Relaxed structures: In3GeO6

In In3GeO6, one In atom in 12 (5-fold site) was replaced by Al, Si or Sn. All runs used one cell of 40 atoms, in which the atoms and the lattice relaxed.

In3GeO6 (Cmc21), relaxed in r2SCAN:
{"group": "Cmc2_1", "cell": {"a": 8.677, "b": 10.659, "c": 5.597}, "sites": [["Ge", "4a", 0, 0.3336, 0.9642], ["In", "4a", 0, 0.0873, 0.5001], ["In", "8b", 0.2069, 0.3834, 0.4706], ["O", "4a", 0, 0.2776, 0.6548], ["O", "4a", 0, 0.4984, 0.9329], ["O", "8b", 0.1631, 0.0094, 0.2414], ["O", "8b", 0.1645, 0.2796, 0.12]]}

In3GeO6 (Cmc21), relaxed in PBEsol:
{"group": "Cmc2_1", "cell": {"a": 8.685, "b": 10.654, "c": 5.592}, "sites": [["Ge", "4a", 0, 0.3336, 0.9645], ["In", "4a", 0, 0.0872, 0.5018], ["In", "8b", 0.2068, 0.3833, 0.4709], ["O", "4a", 0, 0.2772, 0.6518], ["O", "4a", 0, 0.4993, 0.9293], ["O", "8b", 0.1626, 0.0098, 0.2426], ["O", "8b", 0.1657, 0.2797, 0.1207]]}

In3GeO6 (Cmc21), relaxed in r2SCAN+SOC:
{"group": "Cmc2_1", "cell": {"a": 8.676, "b": 10.658, "c": 5.596}, "sites": [["Ge", "4a", 0, 0.1664, 0.4642], ["In", "4a", 0, 0.4128, 0.0002], ["In", "8b", 0.2069, 0.1167, 0.9705], ["O", "4a", 0, 0.0016, 0.433], ["O", "4a", 0, 0.2224, 0.1548], ["O", "8b", 0.1631, 0.4905, 0.7415], ["O", "8b", 0.1646, 0.2203, 0.6199]]}

In3GeO6 (Cmc21), relaxed in HSE06:
{"group": "Cmc2_1", "cell": {"a": 8.685, "b": 10.639, "c": 5.595}, "sites": [["Ge", "4a", 0, 0.3336, 0.9635], ["In", "4a", 0, 0.0864, 0.5018], ["In", "8b", 0.2071, 0.3835, 0.4696], ["O", "4a", 0, 0.2773, 0.6552], ["O", "4a", 0, 0.4986, 0.9347], ["O", "8b", 0.1628, 0.0096, 0.2422], ["O", "8b", 0.164, 0.2795, 0.1186]]}

Al substituting for In (5-fold site) in In3GeO6 (Cmc21), 1 in 12, relaxed in r2SCAN:
40
Lattice="-8.7038 0 0 4.3519 -5.1641 5.4562 4.3519 5.3512 5.6345" pbc="T T T"
O -4.352 -0.078 0.46
O -7.292 -0.083 1.386
O -1.411 -0.083 1.386
In 0 0.929 2.75
In -6.159 -1.218 2.933
In -2.544 -1.218 2.933
Ge -4.352 1.773 2.963
O -4.352 0.001 3.164
O -1.431 0.178 4.206
O 1.431 0.178 4.206
O 0 -2.842 4.622
O -4.352 2.43 4.67
O -2.904 -2.184 4.909
O 2.904 -2.184 4.909
O -1.441 3.058 4.988
O 1.441 3.058 4.988
In -1.797 -3.949 5.589
In 1.797 -3.949 5.589
In 0 -0.83 5.555
In -4.352 4.462 5.554
In -2.549 1.337 5.727
In 2.549 1.337 5.727
Ge 4.352 -1.644 5.755
Ge 0 3.514 5.915
O 4.352 0.107 5.982
O -1.291 0.134 7.038
O 1.291 0.134 7.038
O 4.352 -2.211 7.484
O -1.427 -2.795 7.561
O 1.427 -2.795 7.561
O 0 2.732 7.625
O 2.933 2.463 7.657
O 5.771 2.463 7.657
Al 0 0.889 8.227
In 2.524 -1.054 8.479
In 6.18 -1.054 8.479
Ge 4.352 1.897 8.528
O 4.352 0.146 8.746
O 1.297 0.4 9.585
O 7.407 0.4 9.585

Al substituting for In (5-fold site) in In3GeO6 (Cmc21), 1 in 12, relaxed in PBEsol:
40
Lattice="-8.7118 0 0 4.3559 -5.1752 5.464 4.3559 5.3373 5.6184" pbc="T T T"
O -4.356 -0.062 0.474
O -7.303 -0.094 1.377
O -1.409 -0.094 1.377
In 0 0.923 2.739
In -6.159 -1.227 2.927
In -2.553 -1.227 2.927
Ge -4.356 1.769 2.958
O -4.356 -0.01 3.181
O -1.426 0.165 4.194
O 1.426 0.165 4.194
O 0 -2.843 4.647
O -4.356 2.426 4.684
O -2.893 -2.192 4.909
O 2.893 -2.192 4.909
O -1.453 3.048 4.969
O 1.453 3.048 4.969
In 0 -0.838 5.541
In -4.356 4.45 5.531
In -1.799 -3.962 5.595
In 1.799 -3.962 5.595
In -2.549 1.322 5.717
In 2.549 1.322 5.717
Ge 4.356 -1.654 5.751
Ge 0 3.505 5.899
O 4.356 0.106 5.995
O -1.293 0.109 7.025
O 1.293 0.109 7.025
O 4.356 -2.227 7.496
O -1.438 -2.81 7.561
O 1.438 -2.81 7.561
O 2.928 2.444 7.642
O 5.784 2.444 7.642
O 0 2.716 7.624
Al 0 0.872 8.217
In 2.53 -1.075 8.471
In 6.182 -1.075 8.471
Ge 4.356 1.879 8.519
O 4.356 0.121 8.761
O 1.297 0.374 9.576
O 7.414 0.374 9.576

Al substituting for In (5-fold site) in In3GeO6 (Cmc21), 1 in 12, relaxed in r2SCAN+SOC:
40
Lattice="-8.7024 0 0 4.3512 -5.1634 5.4544 4.3512 5.3521 5.6341" pbc="T T T"
O -4.351 -0.078 0.457
O -7.291 -0.082 1.386
O -1.411 -0.082 1.386
In 0 0.929 2.75
In -6.159 -1.217 2.933
In -2.544 -1.217 2.933
Ge -4.351 1.774 2.963
O -4.351 0.002 3.16
O -1.43 0.178 4.206
O 1.43 0.178 4.206
O 0 -2.842 4.621
O -4.351 2.43 4.67
O -2.904 -2.183 4.907
O 2.904 -2.183 4.907
O -1.441 3.058 4.987
O 1.441 3.058 4.987
In -1.797 -3.948 5.587
In 1.797 -3.948 5.587
In 0 -0.83 5.555
In -4.351 4.462 5.555
In -2.548 1.337 5.727
In 2.548 1.337 5.727
Ge 4.351 -1.644 5.754
Ge 0 3.514 5.914
O 4.351 0.107 5.979
O -1.291 0.135 7.037
O 1.291 0.135 7.037
O 4.351 -2.211 7.482
O -1.428 -2.793 7.559
O 1.428 -2.793 7.559
O 0 2.733 7.624
O 2.932 2.465 7.655
O 5.771 2.465 7.655
Al 0 0.891 8.226
In 2.523 -1.053 8.478
In 6.179 -1.053 8.478
Ge 4.351 1.899 8.526
O 4.351 0.147 8.742
O 1.297 0.401 9.584
O 7.406 0.401 9.584

Al substituting for In (5-fold site) in In3GeO6 (Cmc21), 1 in 12, relaxed in HSE06:
40
Lattice="-8.7087 0 0 4.3544 -5.1551 5.454 4.3544 5.3486 5.6385" pbc="T T T"
O -4.354 -0.081 0.444
O -7.298 -0.077 1.384
O -1.411 -0.077 1.384
In 0 0.924 2.745
In -6.172 -1.207 2.943
In -2.537 -1.207 2.943
Ge -4.354 1.773 2.977
O -4.354 -0.002 3.142
O -1.429 0.189 4.206
O 1.429 0.189 4.206
O 0 -2.842 4.622
O -4.354 2.428 4.678
O -2.916 -2.184 4.903
O 2.916 -2.184 4.903
O -1.434 3.05 4.993
O 1.434 3.05 4.993
In 0 -0.816 5.546
In -1.798 -3.934 5.599
In 1.798 -3.934 5.599
In -4.354 4.47 5.551
In -2.549 1.342 5.74
In 2.549 1.342 5.74
Ge 4.354 -1.639 5.754
Ge 0 3.514 5.915
O 4.354 0.108 5.964
O -1.293 0.136 7.034
O 1.293 0.136 7.034
O 4.354 -2.215 7.473
O -1.428 -2.784 7.584
O 1.428 -2.784 7.584
O 0 2.732 7.604
O 2.935 2.468 7.674
O 5.774 2.468 7.674
Al 0 0.888 8.219
In 2.52 -1.047 8.489
In 6.188 -1.047 8.489
Ge 4.354 1.899 8.536
O 4.354 0.145 8.721
O 1.296 0.396 9.582
O 7.413 0.396 9.582

Sn substituting for In (5-fold site) in In3GeO6 (Cmc21), 1 in 12, relaxed in r2SCAN:
40
Lattice="-8.5954 0 0 4.2977 -5.5069 5.7089 4.2977 5.2944 5.5071" pbc="T T T"
O -4.298 0.065 0.244
O -7.182 -0.122 1.481
O -1.414 -0.122 1.481
In 0 0.914 2.85
In -6.043 -1.314 2.956
In -2.553 -1.314 2.956
Ge -4.298 1.755 3.007
O -4.298 0.015 3.2
O -1.401 -0.014 4.271
O 1.401 -0.014 4.271
O 0 -3.063 4.809
O -4.298 2.301 4.753
O -1.403 2.895 4.793
O 1.403 2.895 4.793
O -2.843 -2.458 5.006
O 2.843 -2.458 5.006
In 0 -1.059 5.622
Ge 0 3.592 5.617
In 4.298 4.298 5.589
Ge 4.298 -1.893 5.837
In -2.494 1.125 5.778
In 2.494 1.125 5.778
In -1.806 -4.248 5.862
In 1.806 -4.248 5.862
O 4.298 -0.13 5.966
O -1.421 -0.311 7.073
O 1.421 -0.311 7.073
O 0 3.134 7.31
O 4.298 -2.537 7.558
O 2.889 2.249 7.687
O 5.707 2.249 7.687
O -1.411 -3.178 7.818
O 1.411 -3.178 7.818
Sn 0 0.825 8.538
In 2.533 -1.446 8.576
In 6.062 -1.446 8.576
Ge 4.298 1.647 8.586
O 4.298 -0.112 8.73
O 1.412 -0.238 9.937
O 7.183 -0.238 9.937

Sn substituting for In (5-fold site) in In3GeO6 (Cmc21), 1 in 12, relaxed in PBEsol:
40
Lattice="-8.6114 0 0 4.3057 -5.4949 5.7012 4.3057 5.2881 5.5047" pbc="T T T"
O -4.306 0.064 0.267
O -7.202 -0.115 1.482
O -1.41 -0.115 1.482
In 0 0.922 2.848
In -6.056 -1.307 2.95
In -2.555 -1.307 2.95
Ge -4.306 1.753 3.001
O -4.306 0.002 3.207
O -1.398 -0.007 4.263
O 1.398 -0.007 4.263
O 0 -3.057 4.823
O -4.306 2.297 4.765
O -1.409 2.879 4.777
O 1.409 2.879 4.777
O -2.844 -2.457 4.985
O 2.844 -2.457 4.985
In 0 -1.051 5.617
Ge 0 3.578 5.609
In 4.306 4.3 5.581
Ge 4.306 -1.895 5.827
In -2.503 1.126 5.769
In 2.503 1.126 5.769
In -1.805 -4.238 5.853
In 1.805 -4.238 5.853
O 4.306 -0.124 5.974
O -1.423 -0.298 7.06
O 1.423 -0.298 7.06
O 0 3.098 7.314
O 4.306 -2.542 7.566
O 2.885 2.251 7.678
O 5.726 2.251 7.678
O -1.422 -3.167 7.803
O 1.422 -3.167 7.803
Sn 0 0.859 8.528
In 2.535 -1.433 8.564
In 6.077 -1.433 8.564
Ge 4.306 1.65 8.58
O 4.306 -0.119 8.737
O 1.422 -0.227 9.934
O 7.19 -0.227 9.934

Sn substituting for In (5-fold site) in In3GeO6 (Cmc21), 1 in 12, relaxed in r2SCAN+SOC:
40
Lattice="-8.594 0 0 4.297 -5.5069 5.7086 4.297 5.294 5.5064" pbc="T T T"
O -4.297 0.065 0.243
O -7.18 -0.123 1.48
O -1.414 -0.123 1.48
In 0 0.914 2.849
In -6.041 -1.315 2.955
In -2.553 -1.315 2.955
Ge -4.297 1.754 3.007
O -4.297 0.014 3.2
O -1.401 -0.015 4.27
O 1.401 -0.015 4.27
O 0 -3.062 4.809
O -4.297 2.301 4.753
O -1.403 2.896 4.794
O 1.403 2.896 4.794
O -2.842 -2.458 5.006
O 2.842 -2.458 5.006
In 0 -1.059 5.621
Ge 0 3.592 5.616
In 4.297 4.297 5.588
Ge 4.297 -1.893 5.836
In -2.493 1.125 5.778
In 2.493 1.125 5.778
In -1.806 -4.248 5.861
In 1.806 -4.248 5.861
O 4.297 -0.129 5.965
O -1.42 -0.312 7.072
O 1.42 -0.312 7.072
O 0 3.135 7.31
O 4.297 -2.537 7.557
O 2.888 2.249 7.686
O 5.706 2.249 7.686
O -1.411 -3.179 7.817
O 1.411 -3.179 7.817
Sn 0 0.824 8.538
In 2.533 -1.447 8.575
In 6.061 -1.447 8.575
Ge 4.297 1.647 8.586
O 4.297 -0.112 8.729
O 1.411 -0.238 9.936
O 7.183 -0.238 9.936

Sn substituting for In (5-fold site) in In3GeO6 (Cmc21), 1 in 12, relaxed in HSE06:
40
Lattice="-8.5992 0 0 4.2996 -5.5072 5.7143 4.2996 5.2817 5.4997" pbc="T T T"
O -4.3 0.069 0.236
O -7.187 -0.13 1.474
O -1.412 -0.13 1.474
In 0 0.901 2.843
In -6.047 -1.313 2.954
In -2.552 -1.313 2.954
Ge -4.3 1.752 3.008
O -4.3 0.016 3.195
O -1.402 -0.023 4.27
O 1.402 -0.023 4.27
O -4.3 2.302 4.745
O 0 -3.057 4.811
O -1.405 2.892 4.806
O 1.405 2.892 4.806
O -2.856 -2.478 5.005
O 2.856 -2.478 5.005
In 0 -1.057 5.615
Ge 0 3.583 5.618
In 4.3 4.295 5.57
Ge 4.3 -1.899 5.837
In -2.494 1.11 5.782
In 2.494 1.11 5.782
In -1.809 -4.253 5.873
In 1.809 -4.253 5.873
O 4.3 -0.136 5.951
O -1.424 -0.328 7.064
O 1.424 -0.328 7.064
O 0 3.137 7.313
O 4.3 -2.532 7.553
O 2.891 2.234 7.692
O 5.708 2.234 7.692
O -1.406 -3.181 7.826
O 1.406 -3.181 7.826
Sn 0 0.813 8.534
In 2.535 -1.455 8.578
In 6.064 -1.455 8.578
Ge 4.3 1.638 8.587
O 4.3 -0.118 8.724
O 1.413 -0.247 9.933
O 7.187 -0.247 9.933
